Relaxed structures: Sc5Si6

In Sc5Si6, one Sc atom in 20 (site 2 of 3) was replaced by Mg or Ti. All runs used one cell of 44 atoms, in which the atoms and the lattice relaxed.

Sc5Si6 (P2/m), relaxed in r2SCAN+D3(BJ):
{"group": "P2/m", "cell": {"a": 3.684, "b": 3.911, "c": 13.446, "beta": 97.87}, "sites": [["Sc", "1a", 0, 0, 0], ["Sc", "2m", 0.384, 0, 0.768], ["Sc", "2n", 0.1987, 0.5, 0.3973], ["Si", "2m", 0.2795, 0, 0.5591], ["Si", "2n", 0.0972, 0.5, 0.1944], ["Si", "2n", 0.4576, 0.5, 0.9154]]}

Sc5Si6 (P2/m), relaxed in HSE06:
{"group": "P2/m", "cell": {"a": 3.688, "b": 3.935, "c": 13.504, "beta": 97.84}, "sites": [["Sc", "1a", 0, 0, 0], ["Sc", "2m", 0.3842, 0, 0.7685], ["Sc", "2n", 0.1988, 0.5, 0.3976], ["Si", "2m", 0.2797, 0, 0.5595], ["Si", "2n", 0.0976, 0.5, 0.1952], ["Si", "2n", 0.4576, 0.5, 0.9153]]}

Sc5Si6 (P2/m), relaxed in HISS:
{"group": "P2/m", "cell": {"a": 3.674, "b": 3.932, "c": 13.46, "beta": 97.83}, "sites": [["Sc", "1a", 0, 0, 0], ["Sc", "2m", 0.3843, 0, 0.7686], ["Sc", "2n", 0.1988, 0.5, 0.3974], ["Si", "2m", 0.2796, 0, 0.5592], ["Si", "2n", 0.0973, 0.5, 0.1947], ["Si", "2n", 0.4576, 0.5, 0.9153]]}

Mg substituting for Sc (site 2 of 3) in Sc5Si6 (P2/m), 1 in 20, relaxed in r2SCAN:
44
Lattice="0 0 7.8818 7.3986 0.0006 -3.9409 1.8508 13.408 -3.9409" pbc="T T T"
Si 7.399 12.277 -5.912
Si 5.563 5.901 -3.941
Si 7.396 7.517 -3.941
Mg 3.7 10.122 -3.941
Sc 7.391 10.305 -3.941
Sc 1.868 13.388 -3.941
Sc 5.531 13.384 -3.941
Si 5.551 1.137 -1.969
Si 3.698 2.611 -1.966
Si 7.4 2.617 -1.975
Sc 3.703 5.329 -1.968
Sc 7.397 5.345 -1.971
Sc 1.852 8.086 -1.97
Sc 5.548 8.086 -1.971
Si 1.853 10.822 -1.968
Si 5.547 10.822 -1.968
Si 3.7 12.279 -1.984
Si 7.399 12.277 -1.97
Sc 7.392 0.021 0
Sc 1.845 3.116 0
Sc 5.564 3.113 0
Si 1.851 5.92 0
Si 5.55 5.922 0
Si 3.7 7.501 0
Si 7.403 7.517 0
Sc 3.7 10.297 0
Sc 7.408 10.306 0
Si 1.849 1.141 1.975
Si 5.551 1.137 1.969
Si 3.698 2.611 1.966
Si 7.4 2.617 1.975
Sc 3.703 5.329 1.968
Sc 7.397 5.345 1.971
Sc 1.852 8.086 1.97
Sc 5.548 8.086 1.971
Si 1.853 10.822 1.968
Si 5.547 10.822 1.968
Si 3.7 12.279 1.984
Sc 3.706 0.021 3.941
Sc 1.844 3.116 3.941
Sc 5.545 3.103 3.941
Si 1.837 5.902 3.941
Si 3.699 7.416 3.941
Si 1.849 1.141 5.906

Mg substituting for Sc (site 2 of 3) in Sc5Si6 (P2/m), 1 in 20, relaxed in PBEsol:
44
Lattice="0 0 7.7657 7.3663 0.0005 -3.8828 1.8424 13.3384 -3.8828" pbc="T T T"
Si 7.366 12.213 -5.824
Si 5.541 5.86 -3.883
Si 7.364 7.482 -3.883
Mg 3.683 10.051 -3.883
Sc 7.358 10.244 -3.883
Sc 1.857 13.325 -3.883
Sc 5.509 13.324 -3.883
Si 3.684 12.214 -1.955
Si 5.527 1.135 -1.939
Si 3.682 2.611 -1.937
Si 7.368 2.62 -1.946
Sc 3.686 5.3 -1.939
Sc 7.365 5.318 -1.942
Sc 1.844 8.043 -1.942
Sc 5.524 8.042 -1.943
Si 1.843 10.754 -1.935
Si 5.524 10.754 -1.936
Si 7.366 12.213 -1.941
Sc 7.361 0.015 0
Sc 1.838 3.108 0
Sc 5.538 3.105 0
Si 1.843 5.885 0
Si 5.525 5.886 0
Si 3.684 7.468 0
Si 7.37 7.483 0
Sc 3.683 10.237 0
Sc 7.375 10.245 0
Si 1.839 1.139 1.946
Si 5.527 1.135 1.939
Si 3.682 2.611 1.937
Si 7.368 2.62 1.946
Sc 3.686 5.3 1.939
Sc 7.365 5.318 1.942
Sc 1.844 8.043 1.942
Sc 5.524 8.042 1.943
Si 1.843 10.754 1.935
Si 5.524 10.754 1.936
Si 3.684 12.214 1.955
Sc 3.689 0.018 3.883
Sc 1.838 3.106 3.883
Sc 5.52 3.094 3.883
Si 1.826 5.862 3.883
Si 3.684 7.371 3.883
Si 1.839 1.139 5.82

Mg substituting for Sc (site 2 of 3) in Sc5Si6 (P2/m), 1 in 20, relaxed in r2SCAN+D3(BJ):
44
Lattice="0 0 7.817 7.3634 0.0006 -3.9085 1.8419 13.3373 -3.9085" pbc="T T T"
Si 7.364 12.212 -5.863
Si 5.536 5.87 -3.909
Si 7.361 7.477 -3.909
Mg 3.682 10.066 -3.909
Sc 7.358 10.246 -3.909
Sc 1.857 13.32 -3.909
Sc 5.507 13.316 -3.909
Si 5.524 1.131 -1.953
Si 7.365 2.602 -1.959
Sc 3.685 5.298 -1.952
Sc 7.362 5.313 -1.954
Sc 1.843 8.047 -1.954
Sc 5.522 8.046 -1.955
Si 1.845 10.765 -1.954
Si 5.52 10.765 -1.954
Si 3.682 12.213 -1.969
Si 7.364 12.212 -1.954
Si 3.68 2.596 -1.949
Sc 7.358 0.018 0
Sc 1.836 3.104 0
Sc 5.538 3.102 0
Si 1.842 5.889 0
Si 5.523 5.891 0
Si 3.682 7.462 0
Si 7.368 7.477 0
Sc 3.682 10.238 0
Sc 7.371 10.246 0
Si 3.68 2.596 1.949
Si 1.84 1.134 1.959
Si 5.524 1.131 1.953
Si 7.365 2.602 1.959
Sc 3.685 5.298 1.952
Sc 7.362 5.313 1.954
Sc 1.843 8.047 1.954
Sc 5.522 8.046 1.955
Si 1.845 10.765 1.954
Si 5.52 10.765 1.954
Si 3.682 12.213 1.969
Sc 3.687 0.019 3.909
Sc 1.836 3.104 3.909
Sc 5.518 3.092 3.909
Si 1.829 5.871 3.909
Si 3.682 7.379 3.909
Si 1.84 1.134 5.858

Mg substituting for Sc (site 2 of 3) in Sc5Si6 (P2/m), 1 in 20, relaxed in HSE06:
44
Lattice="0 0 7.8666 7.3708 0.0007 -3.9333 1.8439 13.4014 -3.9333" pbc="T T T"
Si 7.371 12.272 -5.9
Si 5.543 5.892 -3.933
Si 7.367 7.521 -3.933
Mg 3.686 10.107 -3.933
Sc 7.362 10.299 -3.933
Sc 1.86 13.381 -3.933
Sc 5.512 13.376 -3.933
Si 5.531 1.136 -1.965
Si 3.684 2.619 -1.961
Si 7.373 2.628 -1.973
Sc 3.689 5.325 -1.964
Sc 7.369 5.345 -1.967
Sc 1.846 8.082 -1.966
Sc 5.527 8.081 -1.967
Si 1.847 10.807 -1.964
Si 5.525 10.808 -1.964
Si 3.686 12.275 -1.981
Si 7.371 12.272 -1.966
Sc 7.365 0.025 0
Sc 1.836 3.115 0
Sc 5.548 3.11 0
Si 1.844 5.913 0
Si 5.529 5.915 0
Si 3.686 7.498 0
Si 7.377 7.521 0
Sc 3.685 10.291 0
Sc 7.382 10.3 0
Si 1.841 1.141 1.972
Si 5.531 1.136 1.965
Si 3.684 2.619 1.961
Si 7.373 2.628 1.973
Sc 3.689 5.325 1.964
Sc 7.369 5.345 1.967
Sc 1.846 8.082 1.966
Sc 5.527 8.081 1.967
Si 1.847 10.807 1.964
Si 5.525 10.808 1.964
Si 3.686 12.275 1.981
Sc 3.692 0.026 3.933
Sc 1.835 3.115 3.933
Sc 5.524 3.099 3.933
Si 1.83 5.893 3.933
Si 3.685 7.409 3.933
Si 1.841 1.141 5.894

Mg substituting for Sc (site 2 of 3) in Sc5Si6 (P2/m), 1 in 20, relaxed in HISS:
44
Lattice="0 0 7.8629 7.3427 0.0006 -3.9314 1.8368 13.3558 -3.9314" pbc="T T T"
Si 7.343 12.23 -5.898
Si 5.521 5.876 -3.931
Si 7.338 7.492 -3.931
Mg 3.672 10.078 -3.931
Sc 7.333 10.266 -3.931
Sc 1.852 13.336 -3.931
Sc 5.491 13.329 -3.931
Si 5.509 1.131 -1.964
Si 3.67 2.602 -1.96
Si 7.345 2.61 -1.972
Sc 3.676 5.306 -1.963
Sc 7.341 5.324 -1.966
Sc 1.838 8.056 -1.965
Sc 5.506 8.055 -1.966
Si 1.84 10.777 -1.963
Si 5.504 10.778 -1.963
Si 3.672 12.234 -1.978
Si 7.343 12.23 -1.965
Sc 7.337 0.028 0
Sc 1.829 3.103 0
Sc 5.527 3.097 0
Si 1.837 5.896 0
Si 5.508 5.898 0
Si 3.672 7.47 0
Si 7.349 7.491 0
Sc 3.671 10.257 0
Sc 7.354 10.267 0
Si 1.834 1.137 1.971
Si 5.509 1.131 1.964
Si 3.67 2.602 1.96
Si 7.345 2.61 1.972
Sc 3.676 5.306 1.963
Sc 7.341 5.324 1.966
Sc 1.838 8.056 1.965
Sc 5.506 8.055 1.966
Si 1.84 10.777 1.963
Si 5.504 10.778 1.963
Si 3.672 12.234 1.978
Sc 3.677 0.027 3.931
Sc 1.828 3.103 3.931
Sc 5.503 3.087 3.931
Si 1.823 5.876 3.931
Si 3.671 7.384 3.931
Si 1.834 1.137 5.892

Ti substituting for Sc (site 2 of 3) in Sc5Si6 (P2/m), 1 in 20, relaxed in r2SCAN:
44
Lattice="0 0 7.8431 7.3967 0.0005 -3.9216 1.85 13.3488 -3.9216" pbc="T T T"
Si 7.398 12.203 -5.883
Si 5.538 5.913 -3.922
Si 7.407 7.454 -3.922
Sc 7.441 10.244 -3.922
Ti 3.7 10.32 -3.922
Si 5.545 1.123 -1.963
Si 3.699 2.595 -1.959
Si 7.396 2.585 -1.962
Sc 3.699 5.32 -1.964
Sc 7.397 5.298 -1.961
Sc 1.851 8.049 -1.969
Sc 5.546 8.051 -1.969
Si 1.87 10.737 -2.014
Si 5.529 10.738 -2.014
Si 3.699 12.203 -1.994
Si 7.398 12.203 -1.96
Sc 3.712 0.003 0
Sc 1.849 3.093 0
Sc 5.548 3.091 0
Si 1.852 5.883 0
Si 5.545 5.882 0
Si 3.698 7.468 0
Si 7.388 7.453 0
Sc 7.354 10.244 0
Sc 3.699 10.263 0
Sc 1.861 13.331 0
Sc 5.537 13.328 0
Si 1.852 1.121 1.953
Si 5.545 1.123 1.963
Si 3.699 2.595 1.959
Si 7.396 2.585 1.962
Sc 3.699 5.32 1.964
Sc 7.397 5.298 1.961
Sc 1.851 8.049 1.969
Sc 5.546 8.051 1.969
Si 1.87 10.737 2.014
Si 5.529 10.738 2.014
Si 3.699 12.203 1.994
Sc 7.384 0.003 3.922
Sc 1.85 3.09 3.922
Sc 5.546 3.102 3.922
Si 1.86 5.909 3.922
Si 3.699 7.56 3.922
Si 1.852 1.121 5.891

Ti substituting for Sc (site 2 of 3) in Sc5Si6 (P2/m), 1 in 20, relaxed in PBEsol:
44
Lattice="0 0 7.7257 7.3628 0.0005 -3.8629 1.8417 13.2791 -3.8629" pbc="T T T"
Si 7.364 12.138 -5.795
Si 5.512 5.877 -3.863
Si 7.372 7.421 -3.863
Sc 7.408 10.182 -3.863
Ti 3.683 10.25 -3.863
Si 1.861 10.667 -1.986
Si 5.504 10.668 -1.985
Si 3.682 12.139 -1.965
Si 5.52 1.12 -1.934
Si 3.682 2.597 -1.93
Si 7.362 2.587 -1.933
Sc 3.682 5.292 -1.934
Sc 7.363 5.272 -1.931
Sc 1.843 8.006 -1.939
Sc 5.521 8.008 -1.938
Si 7.364 12.138 -1.931
Sc 3.695 0.002 0
Sc 1.84 3.087 0
Sc 5.523 3.084 0
Si 1.843 5.846 0
Si 5.52 5.846 0
Si 3.682 7.434 0
Si 7.355 7.42 0
Sc 3.682 10.2 0
Sc 7.32 10.181 0
Sc 1.854 13.261 0
Sc 5.51 13.257 0
Si 1.844 1.119 1.924
Si 5.52 1.12 1.934
Si 3.682 2.597 1.93
Si 7.362 2.587 1.933
Sc 3.682 5.292 1.934
Sc 7.363 5.272 1.931
Sc 1.843 8.006 1.939
Sc 5.521 8.008 1.938
Si 1.861 10.667 1.986
Si 5.504 10.668 1.985
Si 3.682 12.139 1.965
Sc 7.35 0.002 3.863
Sc 1.841 3.085 3.863
Sc 5.522 3.096 3.863
Si 1.852 5.873 3.863
Si 3.682 7.525 3.863
Si 1.844 1.119 5.802

Ti substituting for Sc (site 2 of 3) in Sc5Si6 (P2/m), 1 in 20, relaxed in r2SCAN+D3(BJ):
44
Lattice="0 0 7.7802 7.3608 0.0005 -3.8901 1.8411 13.2782 -3.8901" pbc="T T T"
Si 7.362 12.138 -5.835
Si 5.51 5.882 -3.89
Si 7.37 7.415 -3.89
Sc 7.406 10.185 -3.89
Ti 3.682 10.258 -3.89
Sc 1.842 8.01 -1.953
Sc 5.519 8.011 -1.952
Si 1.86 10.681 -1.998
Si 5.502 10.682 -1.998
Si 3.681 12.139 -1.978
Si 5.518 1.117 -1.947
Si 3.681 2.581 -1.944
Si 7.36 2.571 -1.946
Sc 3.681 5.289 -1.948
Sc 7.361 5.267 -1.945
Si 7.362 12.138 -1.945
Sc 3.694 0.003 0
Sc 1.84 3.082 0
Sc 5.521 3.08 0
Si 1.843 5.852 0
Si 5.518 5.851 0
Si 3.68 7.429 0
Si 7.352 7.414 0
Sc 3.681 10.204 0
Sc 7.318 10.185 0
Sc 1.852 13.26 0
Sc 5.51 13.257 0
Si 1.843 1.116 1.937
Si 5.518 1.117 1.947
Si 3.681 2.581 1.944
Si 7.36 2.571 1.946
Sc 3.681 5.289 1.948
Sc 7.361 5.267 1.945
Sc 1.842 8.01 1.953
Sc 5.519 8.011 1.952
Si 1.86 10.681 1.998
Si 5.502 10.682 1.998
Si 3.681 12.139 1.978
Sc 7.348 0.003 3.89
Sc 1.841 3.08 3.89
Sc 5.52 3.092 3.89
Si 1.851 5.878 3.89
Si 3.681 7.52 3.89
Si 1.843 1.116 5.843

Ti substituting for Sc (site 2 of 3) in Sc5Si6 (P2/m), 1 in 20, relaxed in HSE06:
44
Lattice="0 0 7.8233 7.3717 0.0006 -3.9116 1.844 13.3351 -3.9116" pbc="T T T"
Si 7.373 12.19 -5.868
Si 5.518 5.905 -3.912
Si 7.383 7.449 -3.912
Sc 7.423 10.234 -3.912
Ti 3.688 10.312 -3.912
Si 5.526 1.122 -1.958
Si 3.687 2.604 -1.954
Si 7.371 2.592 -1.957
Sc 3.686 5.315 -1.958
Sc 7.372 5.292 -1.956
Sc 1.845 8.041 -1.965
Sc 5.527 8.042 -1.964
Si 1.865 10.715 -2.014
Si 5.509 10.716 -2.014
Si 3.687 12.191 -1.99
Si 7.373 12.19 -1.955
Sc 3.701 0.005 0
Sc 1.843 3.089 0
Sc 5.529 3.088 0
Si 1.846 5.872 0
Si 5.526 5.872 0
Si 7.362 7.448 0
Si 3.686 7.466 0
Sc 7.323 10.234 0
Sc 3.687 10.256 0
Sc 1.856 13.316 0
Sc 5.517 13.313 0
Si 1.846 1.119 1.946
Si 5.526 1.122 1.958
Si 3.687 2.604 1.954
Si 7.371 2.592 1.957
Sc 3.686 5.315 1.958
Sc 7.372 5.292 1.956
Sc 1.845 8.041 1.965
Sc 5.527 8.042 1.964
Si 1.865 10.715 2.014
Si 5.509 10.716 2.014
Si 3.687 12.191 1.99
Sc 7.358 0.004 3.912
Sc 1.844 3.084 3.912
Sc 5.528 3.1 3.912
Si 1.854 5.9 3.912
Si 3.686 7.562 3.912
Si 1.846 1.119 5.877

Ti substituting for Sc (site 2 of 3) in Sc5Si6 (P2/m), 1 in 20, relaxed in HISS:
44
Lattice="0 0 7.813 7.3445 0.0006 -3.9065 1.8372 13.2909 -3.9065" pbc="T T T"
Si 7.346 12.15 -5.86
Si 5.498 5.89 -3.907
Si 7.356 7.421 -3.907
Sc 7.399 10.201 -3.907
Ti 3.674 10.281 -3.907
Si 5.506 1.117 -1.956
Si 3.673 2.588 -1.952
Si 7.343 2.577 -1.955
Sc 3.673 5.296 -1.956
Sc 7.345 5.272 -1.953
Sc 1.839 8.016 -1.963
Sc 5.506 8.018 -1.962
Si 1.858 10.686 -2.014
Si 5.489 10.686 -2.014
Si 3.673 12.151 -1.989
Si 7.346 12.15 -1.953
Sc 3.688 0.006 0
Sc 1.836 3.079 0
Sc 5.508 3.077 0
Si 1.84 5.857 0
Si 5.505 5.857 0
Si 3.672 7.439 0
Si 7.335 7.42 0
Sc 3.674 10.224 0
Sc 7.292 10.2 0
Sc 1.85 13.27 0
Sc 5.496 13.267 0
Si 1.839 1.114 1.943
Si 5.506 1.117 1.956
Si 3.673 2.588 1.952
Si 7.343 2.577 1.955
Sc 3.673 5.296 1.956
Sc 7.345 5.272 1.953
Sc 1.839 8.016 1.963
Sc 5.506 8.018 1.962
Si 1.858 10.686 2.014
Si 5.489 10.686 2.014
Si 3.673 12.151 1.989
Sc 7.331 0.004 3.907
Sc 1.837 3.073 3.907
Sc 5.507 3.089 3.907
Si 1.847 5.885 3.907
Si 3.673 7.535 3.907
Si 1.839 1.114 5.87
